Relaxed structures: ZrNb5N6

Hydrostatic pressure was applied to ZrNb5N6. The atoms and the lattice relaxed at each pressure.

ZrNb5N6 (R32), relaxed in PBEsol (Quantum ESPRESSO):
{"group": "R32", "cell": {"a": 5.175, "c": 16.49}, "sites": [["N", "18f", 0.0001, 0.6615, 0.0848], ["Nb", "6c", 0, 0, 0.3333], ["Nb", "9e", 0, 0.3336, 0.5], ["Zr", "3a", 0, 0, 0]]}

ZrNb5N6 (R32), relaxed in PBE (VASP):
{"group": "R32", "cell": {"a": 5.248, "c": 16.774}, "sites": [["N", "18f", 0, 0.6631, 0.0846], ["Nb", "6c", 0, 0, 0.3333], ["Nb", "9e", 0, 0.3332, 0.5], ["Zr", "3a", 0, 0, 0]]}

ZrNb5N6 (R32), relaxed in r2SCAN (VASP):
{"group": "R32", "cell": {"a": 5.231, "c": 16.821}, "sites": [["N", "18f", 0, 0.6636, 0.9153], ["Nb", "6c", 0, 0, 0.3333], ["Nb", "9e", 0, 0.333, 0.5], ["Zr", "3a", 0, 0, 0]]}

ZrNb5N6 (R32), at 1.5 GPa, relaxed in PBEsol (Quantum ESPRESSO):
{"group": "R32", "cell": {"a": 5.167, "c": 16.465}, "sites": [["N", "18f", 0.0001, 0.6616, 0.0848], ["Nb", "6c", 0, 0, 0.3333], ["Nb", "9e", 0, 0.3336, 0.5], ["Zr", "3a", 0, 0, 0]]}

ZrNb5N6 (R32), at 1.5 GPa, relaxed in r2SCAN (VASP):
{"group": "R32", "cell": {"a": 5.223, "c": 16.794}, "sites": [["N", "18f", 0, 0.6636, 0.0846], ["Nb", "6c", 0, 0, 0.3333], ["Nb", "9e", 0, 0.333, 0.5], ["Zr", "3a", 0, 0, 0]]}

ZrNb5N6 (R32), at 1.5 GPa, relaxed in PBE (SIESTA):
{"group": "R32", "cell": {"a": 5.222, "c": 16.709}, "sites": [["N", "18f", 0.0001, 0.6617, 0.0848], ["Nb", "6c", 0, 0, 0.3333], ["Nb", "9e", 0, 0.3334, 0.5], ["Zr", "3a", 0, 0, 0]]}

ZrNb5N6 (R32), at 3 GPa, relaxed in PBEsol (Quantum ESPRESSO):
{"group": "R32", "cell": {"a": 5.16, "c": 16.441}, "sites": [["N", "18f", 0.0002, 0.6616, 0.0848], ["Nb", "6c", 0, 0, 0.3333], ["Nb", "9e", 0, 0.3336, 0.5], ["Zr", "3a", 0, 0, 0]]}

ZrNb5N6 (R32), at 3 GPa, relaxed in r2SCAN (VASP):
{"group": "R32", "cell": {"a": 5.215, "c": 16.769}, "sites": [["N", "18f", 0, 0.6636, 0.0846], ["Nb", "6c", 0, 0, 0.3333], ["Nb", "9e", 0, 0.3331, 0.5], ["Zr", "3a", 0, 0, 0]]}

ZrNb5N6 (R32), at 3 GPa, relaxed in PBE (SIESTA):
{"group": "R32", "cell": {"a": 5.213, "c": 16.68}, "sites": [["N", "18f", 0.0001, 0.6618, 0.0848], ["Nb", "6c", 0, 0, 0.3333], ["Nb", "9e", 0, 0.3334, 0.5], ["Zr", "3a", 0, 0, 0]]}

ZrNb5N6 (R32), at 6 GPa, relaxed in PBEsol (Quantum ESPRESSO):
{"group": "R32", "cell": {"a": 5.144, "c": 16.395}, "sites": [["N", "18f", 0.0002, 0.6616, 0.0847], ["Nb", "6c", 0, 0, 0.3333], ["Nb", "9e", 0, 0.3337, 0.5], ["Zr", "3a", 0, 0, 0]]}

ZrNb5N6 (R32), at 6 GPa, relaxed in PBE (VASP):
{"group": "R32", "cell": {"a": 5.214, "c": 16.669}, "sites": [["N", "18f", 0, 0.6632, 0.0846], ["Nb", "6c", 0, 0, 0.3333], ["Nb", "9e", 0, 0.3333, 0.5], ["Zr", "3a", 0, 0, 0]]}

ZrNb5N6 (R32), at 6 GPa, relaxed in r2SCAN (VASP):
{"group": "R32", "cell": {"a": 5.2, "c": 16.719}, "sites": [["N", "18f", 0, 0.6637, 0.0846], ["Nb", "6c", 0, 0, 0.3333], ["Nb", "9e", 0, 0.3331, 0.5], ["Zr", "3a", 0, 0, 0]]}
